Relaxed structures: Pb4SeTe3

In Pb4SeTe3, every Pb atom was replaced by Ge or Sn. Each began in the structure of Pb4SeTe3, and the atoms and the lattice relaxed within its symmetry.

Pb4SeTe3 (P4/mmm), relaxed in r2SCAN (our DFT code):
{"group": "P4/mmm", "cell": {"a": 4.564, "c": 12.913}, "sites": [["Pb", "1a", 0, 0, 0], ["Pb", "1b", 0, 0, 0.5], ["Pb", "2h", 0.5, 0.5, 0.2585], ["Se", "1d", 0.5, 0.5, 0.5], ["Te", "1c", 0.5, 0.5, 0], ["Te", "2g", 0, 0, 0.2512]]}

Pb4SeTe3 (P4/mmm), relaxed in rSCAN (VASP):
{"group": "P4/mmm", "cell": {"a": 4.558, "c": 12.897}, "sites": [["Pb", "1a", 0, 0, 0], ["Pb", "1b", 0, 0, 0.5], ["Pb", "2h", 0.5, 0.5, 0.2588], ["Se", "1d", 0.5, 0.5, 0.5], ["Te", "1c", 0.5, 0.5, 0], ["Te", "2g", 0, 0, 0.2513]]}

Ge4SeTe3 (P4/mmm), unstable to distortion according to a learned potential, relaxed in PBEsol (our DFT code):
{"group": "P4/mmm", "cell": {"a": 4.122, "c": 11.663}, "sites": [["Ge", "1a", 0, 0, 0], ["Ge", "1b", 0, 0, 0.5], ["Ge", "2h", 0.5, 0.5, 0.2598], ["Se", "1d", 0.5, 0.5, 0.5], ["Te", "1c", 0.5, 0.5, 0], ["Te", "2g", 0, 0, 0.2506]]}

Ge4SeTe3 (P4/mmm), unstable to distortion according to a learned potential, relaxed in rSCAN (VASP):
{"group": "P4/mmm", "cell": {"a": 4.177, "c": 11.81}, "sites": [["Ge", "1a", 0, 0, 0], ["Ge", "1b", 0, 0, 0.5], ["Ge", "2h", 0.5, 0.5, 0.2593], ["Se", "1d", 0.5, 0.5, 0.5], ["Te", "1c", 0.5, 0.5, 0], ["Te", "2g", 0, 0, 0.2516]]}

Sn4SeTe3 (P4/mmm), unstable to distortion according to a learned potential, relaxed in r2SCAN (our DFT code):
{"group": "P4/mmm", "cell": {"a": 4.45, "c": 12.578}, "sites": [["Se", "1d", 0.5, 0.5, 0.5], ["Sn", "1a", 0, 0, 0], ["Sn", "1b", 0, 0, 0.5], ["Sn", "2h", 0.5, 0.5, 0.2583], ["Te", "1c", 0.5, 0.5, 0], ["Te", "2g", 0, 0, 0.251]]}

Sn4SeTe3 (P4/mmm), unstable to distortion according to a learned potential, relaxed in rSCAN (VASP):
{"group": "P4/mmm", "cell": {"a": 4.451, "c": 12.58}, "sites": [["Se", "1d", 0.5, 0.5, 0.5], ["Sn", "1a", 0, 0, 0], ["Sn", "1b", 0, 0, 0.5], ["Sn", "2h", 0.5, 0.5, 0.2585], ["Te", "1c", 0.5, 0.5, 0], ["Te", "2g", 0, 0, 0.2511]]}

Sn4SeTe3 (P4/mmm), held on the lattice of Pb4SeTe3, relaxed in r2SCAN (our DFT code):
{"group": "P4/mmm", "cell": {"a": 4.563, "c": 12.912}, "sites": [["Se", "1d", 0.5, 0.5, 0.5], ["Sn", "1a", 0, 0, 0], ["Sn", "1b", 0, 0, 0.5], ["Sn", "2h", 0.5, 0.5, 0.2593], ["Te", "1c", 0.5, 0.5, 0], ["Te", "2g", 0, 0, 0.2519]]}

Sn4SeTe3 (P4/mmm), held on the lattice of Pb4SeTe3, relaxed in rSCAN (VASP):
{"group": "P4/mmm", "cell": {"a": 4.558, "c": 12.897}, "sites": [["Se", "1d", 0.5, 0.5, 0.5], ["Sn", "1a", 0, 0, 0], ["Sn", "1b", 0, 0, 0.5], ["Sn", "2h", 0.5, 0.5, 0.2595], ["Te", "1c", 0.5, 0.5, 0], ["Te", "2g", 0, 0, 0.252]]}
